Relaxed structures: Ba2PdO3

The outermost plane of Ba on both faces of a (100) film of Ba2PdO3 was replaced by Ca, Sr or Pb. The film has 30 atoms in its cell. They relaxed, at the in-plane lattice that an earlier step gave it.

A (100) film of Ba2PdO3, about 10 Å thick, relaxed in PBE:
30
Lattice="13.3697 0 0 0 4.1341 0 0 0 20.7485" pbc="T T F"
Pd 6.685 2.067 6.528
Ba 2.264 2.067 6.596
Ba 11.105 2.067 6.596
O 4.584 2.067 6.678
O 8.786 2.067 6.678
O 6.685 0 6.782
Pd 0 0 8.162
O 2.086 0 8.203
O 11.284 0 8.203
Ba 4.826 0 8.431
Ba 8.543 0 8.431
O 0 2.067 8.446
O 6.685 0 10.374
Ba 1.963 2.067 10.374
O 4.558 2.067 10.374
Pd 6.685 2.067 10.374
O 8.811 2.067 10.374
Ba 11.406 2.067 10.374
Ba 4.826 0 12.318
Ba 8.543 0 12.318
O 0 2.067 12.302
O 2.086 0 12.546
O 11.284 0 12.546
Pd 0 0 12.586
O 6.685 0 13.967
O 4.584 2.067 14.07
O 8.786 2.067 14.07
Ba 2.264 2.067 14.152
Pd 6.685 2.067 14.22
Ba 11.105 2.067 14.152

A (100) film of Ba2PdO3, about 10 Å thick, relaxed in r2SCAN:
30
Lattice="13.3697 0 0 0 4.1341 0 0 0 20.7485" pbc="T T F"
Pd 6.685 2.067 6.598
Ba 2.273 2.067 6.654
O 4.594 2.067 6.732
O 8.776 2.067 6.732
Ba 11.097 2.067 6.654
O 6.685 0 6.797
Pd 0 0 8.213
O 2.072 0 8.255
O 11.298 0 8.255
O 0 2.067 8.439
Ba 4.831 0 8.451
Ba 8.539 0 8.451
O 6.685 0 10.374
Ba 1.964 2.067 10.374
O 4.585 2.067 10.374
Pd 6.685 2.067 10.374
O 8.784 2.067 10.374
Ba 11.406 2.067 10.374
Ba 4.831 0 12.297
Ba 8.539 0 12.297
O 0 2.067 12.309
Pd 0 0 12.535
O 2.072 0 12.494
O 11.298 0 12.494
O 6.685 0 13.952
O 4.594 2.067 14.016
O 8.776 2.067 14.016
Ba 2.273 2.067 14.094
Ba 11.097 2.067 14.094
Pd 6.685 2.067 14.151

A (100) film of Ba2PdO3, about 10 Å thick, with Ca for the outermost Ba, relaxed in PBE:
30
Lattice="13.3697 0 0 0 4.1341 0 0 0 20.6921" pbc="T T F"
Pd 6.685 2.067 6.501
O 6.685 0 6.74
O 4.513 2.067 6.73
O 8.856 2.067 6.73
Ca 2.38 2.067 6.933
Ca 10.99 2.067 6.933
Pd 0 0 8.023
O 2.09 0 8.067
O 11.28 0 8.067
O 0 2.067 8.304
Ba 4.833 0 8.386
Ba 8.537 0 8.386
O 6.685 0 10.346
Ba 1.936 2.067 10.346
O 4.494 2.067 10.346
Pd 6.685 2.067 10.346
O 8.876 2.067 10.346
Ba 11.434 2.067 10.346
Ba 4.833 0 12.306
Ba 8.537 0 12.306
O 0 2.067 12.388
O 2.09 0 12.625
O 11.28 0 12.625
Pd 0 0 12.669
Ca 2.38 2.067 13.759
Ca 10.99 2.067 13.759
O 6.685 0 13.952
O 4.513 2.067 13.963
O 8.856 2.067 13.963
Pd 6.685 2.067 14.192

A (100) film of Ba2PdO3, about 10 Å thick, with Ca for the outermost Ba, relaxed in r2SCAN:
30
Lattice="13.3697 0 0 0 4.1341 0 0 0 20.6921" pbc="T T F"
Pd 6.685 2.067 6.575
O 6.685 0 6.747
O 4.52 2.067 6.786
O 8.85 2.067 6.786
Ca 2.383 2.067 6.991
Ca 10.987 2.067 6.991
Pd 0 0 8.085
O 2.078 0 8.124
O 11.292 0 8.124
O 0 2.067 8.293
Ba 4.838 0 8.407
Ba 8.532 0 8.407
O 6.685 0 10.346
Ba 1.938 2.067 10.346
O 4.532 2.067 10.346
Pd 6.685 2.067 10.346
O 8.838 2.067 10.346
Ba 11.431 2.067 10.346
Ba 4.838 0 12.285
Ba 8.532 0 12.285
O 0 2.067 12.399
Pd 0 0 12.607
O 2.078 0 12.568
O 11.292 0 12.568
Ca 2.383 2.067 13.701
Ca 10.987 2.067 13.701
O 6.685 0 13.946
O 4.52 2.067 13.906
O 8.85 2.067 13.906
Pd 6.685 2.067 14.117

A (100) film of Ba2PdO3, about 10 Å thick, with Sr for the outermost Ba, relaxed in PBE:
30
Lattice="13.3697 0 0 0 4.1341 0 0 0 20.6921" pbc="T T F"
Pd 6.685 2.067 6.498
O 6.685 0 6.727
O 4.567 2.067 6.686
O 8.803 2.067 6.686
Sr 2.298 2.067 6.777
Sr 11.071 2.067 6.777
Pd 0 0 8.066
O 2.084 0 8.142
O 11.285 0 8.142
O 0 2.067 8.331
Ba 4.839 0 8.383
Ba 8.531 0 8.383
O 6.685 0 10.346
Ba 1.969 2.067 10.346
O 4.521 2.067 10.346
Pd 6.685 2.067 10.346
O 8.849 2.067 10.346
Ba 11.4 2.067 10.346
Ba 4.839 0 12.309
Ba 8.531 0 12.309
O 0 2.067 12.361
Pd 0 0 12.626
O 2.084 0 12.55
O 11.285 0 12.55
Sr 2.298 2.067 13.915
Sr 11.071 2.067 13.915
O 6.685 0 13.965
O 4.567 2.067 14.006
O 8.803 2.067 14.006
Pd 6.685 2.067 14.194

A (100) film of Ba2PdO3, about 10 Å thick, with Sr for the outermost Ba, relaxed in r2SCAN:
30
Lattice="13.3697 0 0 0 4.1341 0 0 0 20.6921" pbc="T T F"
Pd 6.685 2.067 6.568
O 6.685 0 6.737
O 4.574 2.067 6.739
O 8.796 2.067 6.739
Sr 2.307 2.067 6.838
Sr 11.062 2.067 6.838
Pd 0 0 8.121
O 2.07 0 8.194
O 11.3 0 8.194
O 0 2.067 8.316
Ba 4.845 0 8.402
Ba 8.524 0 8.402
O 6.685 0 10.346
Ba 1.974 2.067 10.346
O 4.551 2.067 10.346
Pd 6.685 2.067 10.346
O 8.819 2.067 10.346
Ba 11.395 2.067 10.346
Ba 4.845 0 12.29
Ba 8.524 0 12.29
O 0 2.067 12.376
O 2.07 0 12.499
O 11.3 0 12.499
Pd 0 0 12.571
Sr 2.307 2.067 13.854
Sr 11.062 2.067 13.854
O 6.685 0 13.955
O 4.574 2.067 13.953
O 8.796 2.067 13.953
Pd 6.685 2.067 14.124

A (100) film of Ba2PdO3, about 10 Å thick, with Pb for the outermost Ba, relaxed in PBE:
30
Lattice="13.3697 0 0 0 4.1341 0 0 0 20.6921" pbc="T T F"
Pd 6.685 2.067 6.48
Pb 2.335 2.067 6.59
Pb 11.035 2.067 6.59
O 6.685 0 6.755
O 4.493 2.067 6.754
O 8.877 2.067 6.754
O 2.072 0 8.11
O 11.297 0 8.11
Pd 0 0 8.161
Ba 4.796 0 8.406
Ba 8.573 0 8.406
O 0 2.067 8.523
O 6.685 0 10.346
Ba 1.946 2.067 10.346
O 4.576 2.067 10.346
Pd 6.685 2.067 10.346
O 8.794 2.067 10.346
Ba 11.424 2.067 10.346
O 0 2.067 12.169
Ba 4.796 0 12.286
Ba 8.573 0 12.286
Pd 0 0 12.531
O 2.072 0 12.582
O 11.297 0 12.582
O 6.685 0 13.937
O 4.493 2.067 13.938
O 8.877 2.067 13.938
Pb 2.335 2.067 14.102
Pb 11.035 2.067 14.102
Pd 6.685 2.067 14.212

A (100) film of Ba2PdO3, about 10 Å thick, with Pb for the outermost Ba, relaxed in r2SCAN:
30
Lattice="13.3697 0 0 0 4.1341 0 0 0 20.6921" pbc="T T F"
Pb 2.365 2.067 6.638
Pd 6.685 2.067 6.557
Pb 11.004 2.067 6.638
O 6.685 0 6.827
O 4.502 2.067 6.793
O 8.867 2.067 6.793
O 2.062 0 8.13
O 11.308 0 8.13
Pd 0 0 8.185
Ba 4.796 0 8.444
Ba 8.574 0 8.444
O 0 2.067 8.516
O 6.685 0 10.346
Ba 1.94 2.067 10.346
O 4.589 2.067 10.346
Pd 6.685 2.067 10.346
O 8.781 2.067 10.346
Ba 11.43 2.067 10.346
Ba 4.796 0 12.249
Ba 8.574 0 12.249
O 0 2.067 12.176
Pd 0 0 12.507
O 2.062 0 12.562
O 11.308 0 12.562
O 6.685 0 13.865
O 4.502 2.067 13.899
O 8.867 2.067 13.899
Pb 2.365 2.067 14.054
Pd 6.685 2.067 14.135
Pb 11.004 2.067 14.054
